Relaxed structures: Ta2PbSiGe4

Biaxial strain was applied to Ta2PbSiGe4 in the (001) plane. Positive strain is tensile. The atoms and the rest of the lattice relaxed, so that the only stress is the imposed one.

Ta2PbSiGe4 (P-42m), relaxed in PBE (GPAW):
{"group": "P-42m", "cell": {"a": 5.993, "c": 5.956}, "sites": [["Ge", "4n", 0.2198, 0.2198, 0.2659], ["Pb", "1d", 0.5, 0.5, 0], ["Si", "1a", 0, 0, 0], ["Ta", "2f", 0, 0.5, 0.5]]}

Ta2PbSiGe4 (P-42m), -2% biaxial strain in the (001) plane, relaxed in PBE (GPAW):
{"group": "P-42m", "cell": {"a": 5.873, "c": 6.114}, "sites": [["Ge", "4n", 0.2205, 0.2205, 0.2622], ["Pb", "1d", 0.5, 0.5, 0], ["Si", "1a", 0, 0, 0], ["Ta", "2f", 0, 0.5, 0.5]]}

Ta2PbSiGe4 (P-42m), -1% biaxial strain in the (001) plane, relaxed in PBE (GPAW):
{"group": "P-42m", "cell": {"a": 5.933, "c": 6.036}, "sites": [["Ge", "4n", 0.2202, 0.2202, 0.2639], ["Pb", "1d", 0.5, 0.5, 0], ["Si", "1a", 0, 0, 0], ["Ta", "2f", 0, 0.5, 0.5]]}

Ta2PbSiGe4 (P-42m), +1% biaxial strain in the (001) plane, relaxed in PBE (GPAW):
{"group": "P-42m", "cell": {"a": 6.053, "c": 5.875}, "sites": [["Ge", "4n", 0.2193, 0.2193, 0.268], ["Pb", "1d", 0.5, 0.5, 0], ["Si", "1a", 0, 0, 0], ["Ta", "2f", 0, 0.5, 0.5]]}

Ta2PbSiGe4 (P-42m), +2% biaxial strain in the (001) plane, relaxed in PBE (GPAW):
{"group": "P-42m", "cell": {"a": 6.113, "c": 5.792}, "sites": [["Ge", "4n", 0.2187, 0.2187, 0.2703], ["Pb", "1d", 0.5, 0.5, 0], ["Si", "1a", 0, 0, 0], ["Ta", "2f", 0, 0.5, 0.5]]}

Ta2PbSiGe4 (P-42m), +2% biaxial strain in the (001) plane, other dimensions held, relaxed in PBE (GPAW):
{"group": "P-42m", "cell": {"a": 6.113, "c": 5.956}, "sites": [["Ge", "4n", 0.2186, 0.2186, 0.2705], ["Pb", "1d", 0.5, 0.5, 0], ["Si", "1a", 0, 0, 0], ["Ta", "2f", 0, 0.5, 0.5]]}
